Relaxed structures: AlGaO3

Biaxial strain was applied to AlGaO3 in the (11-20) plane. Positive strain is tensile. The atoms and the rest of the lattice relaxed, so that the only stress is the imposed one.

AlGaO3 (R3c), relaxed in PBE+D3 (SIESTA):
{"group": "R3c", "cell": {"a": 4.938, "c": 13.242}, "sites": [["Al", "6a", 0, 0, 0.3505], ["Ga", "6a", 0, 0, 0.1389], ["O", "18b", 0.041, 0.3522, 0.4202]]}

AlGaO3 (R3c), -2% biaxial strain in the (11-20) plane, relaxed in PBEsol (VASP):
{"group": "Cc", "cell": {"a": 8.301, "b": 4.958, "c": 5.124, "beta": 122.68}, "sites": [["Al", "4a", 0.4004, 0.2498, 0.9475], ["Ga", "4a", 0.1085, 0.2526, 0.0799], ["O", "4a", 0.1539, 0.3869, 0.7396], ["O", "4a", 0.3501, 0.0843, 0.2426], ["O", "4a", 0.4871, 0.4472, 0.7404]]}

AlGaO3 (R3c), -2% biaxial strain in the (11-20) plane, relaxed in PBE+D3 (SIESTA):
{"group": "Cc", "cell": {"a": 8.381, "b": 5.004, "c": 5.15, "beta": 122.86}, "sites": [["Al", "4a", 0.4004, 0.2498, 0.9475], ["Ga", "4a", 0.1106, 0.2528, 0.0863], ["O", "4a", 0.1538, 0.3841, 0.7373], ["O", "4a", 0.3505, 0.0821, 0.2406], ["O", "4a", 0.4847, 0.4475, 0.7383]]}

AlGaO3 (R3c), -1% biaxial strain in the (11-20) plane, relaxed in PBEsol (VASP):
{"group": "Cc", "cell": {"a": 8.385, "b": 4.924, "c": 5.176, "beta": 122.68}, "sites": [["Al", "4a", 0.4, 0.2499, 0.9481], ["Ga", "4a", 0.1086, 0.2513, 0.0782], ["O", "4a", 0.1538, 0.3874, 0.7406], ["O", "4a", 0.3501, 0.0842, 0.2421], ["O", "4a", 0.4875, 0.4466, 0.741]]}

AlGaO3 (R3c), -1% biaxial strain in the (11-20) plane, relaxed in PBE+D3 (SIESTA):
{"group": "Cc", "cell": {"a": 8.467, "b": 4.971, "c": 5.202, "beta": 122.86}, "sites": [["Al", "4a", 0.4, 0.2499, 0.948], ["Ga", "4a", 0.1109, 0.2513, 0.0849], ["O", "4a", 0.1537, 0.3845, 0.7383], ["O", "4a", 0.3504, 0.0819, 0.24], ["O", "4a", 0.485, 0.447, 0.7388]]}

AlGaO3 (R3c), +1% biaxial strain in the (11-20) plane, relaxed in PBEsol (VASP):
{"group": "Cc", "cell": {"a": 8.555, "b": 4.857, "c": 5.281, "beta": 122.68}, "sites": [["Al", "4a", 0.399, 0.2502, 0.9491], ["Ga", "4a", 0.1092, 0.2487, 0.0752], ["O", "4a", 0.1538, 0.3885, 0.7425], ["O", "4a", 0.3498, 0.0838, 0.241], ["O", "4a", 0.4882, 0.4458, 0.7421]]}

AlGaO3 (R3c), +1% biaxial strain in the (11-20) plane, relaxed in PBE+D3 (SIESTA):
{"group": "Cc", "cell": {"a": 8.638, "b": 4.906, "c": 5.307, "beta": 122.86}, "sites": [["Al", "4a", 0.399, 0.2502, 0.949], ["Ga", "4a", 0.1114, 0.2487, 0.082], ["O", "4a", 0.1537, 0.3857, 0.7404], ["O", "4a", 0.3501, 0.0814, 0.2387], ["O", "4a", 0.4858, 0.4462, 0.7399]]}

AlGaO3 (R3c), +2% biaxial strain in the (11-20) plane, relaxed in PBEsol (VASP):
{"group": "Cc", "cell": {"a": 8.64, "b": 4.824, "c": 5.333, "beta": 122.68}, "sites": [["Al", "4a", 0.3985, 0.2503, 0.9496], ["Ga", "4a", 0.1096, 0.2475, 0.0739], ["O", "4a", 0.1539, 0.3892, 0.7434], ["O", "4a", 0.3495, 0.0834, 0.2404], ["O", "4a", 0.4886, 0.4456, 0.7427]]}

AlGaO3 (R3c), +2% biaxial strain in the (11-20) plane, relaxed in PBE+D3 (SIESTA):
{"group": "Cc", "cell": {"a": 8.724, "b": 4.874, "c": 5.36, "beta": 122.86}, "sites": [["Al", "4a", 0.3984, 0.2503, 0.9495], ["Ga", "4a", 0.1119, 0.2472, 0.0808], ["O", "4a", 0.1537, 0.3864, 0.7412], ["O", "4a", 0.3498, 0.0808, 0.2379], ["O", "4a", 0.4862, 0.4461, 0.7405]]}

AlGaO3 (R3c), +2% biaxial strain in the (11-20) plane, other dimensions held, relaxed in PBEsol (VASP):
{"group": "Cc", "cell": {"a": 8.64, "b": 4.89, "c": 5.333, "beta": 122.68}, "sites": [["Al", "4a", 0.3988, 0.2502, 0.9489], ["Ga", "4a", 0.1092, 0.2485, 0.0746], ["O", "4a", 0.1537, 0.3892, 0.7428], ["O", "4a", 0.3497, 0.0841, 0.2411], ["O", "4a", 0.4887, 0.4462, 0.7425]]}

AlGaO3 (R3c), +2% biaxial strain in the (11-20) plane, other dimensions held, relaxed in PBE+D3 (SIESTA):
{"group": "Cc", "cell": {"a": 8.724, "b": 4.938, "c": 5.36, "beta": 122.86}, "sites": [["Al", "4a", 0.3988, 0.25, 0.9487], ["Ga", "4a", 0.1116, 0.2482, 0.0817], ["O", "4a", 0.1535, 0.3865, 0.7406], ["O", "4a", 0.3499, 0.0816, 0.2386], ["O", "4a", 0.4863, 0.4466, 0.7403]]}
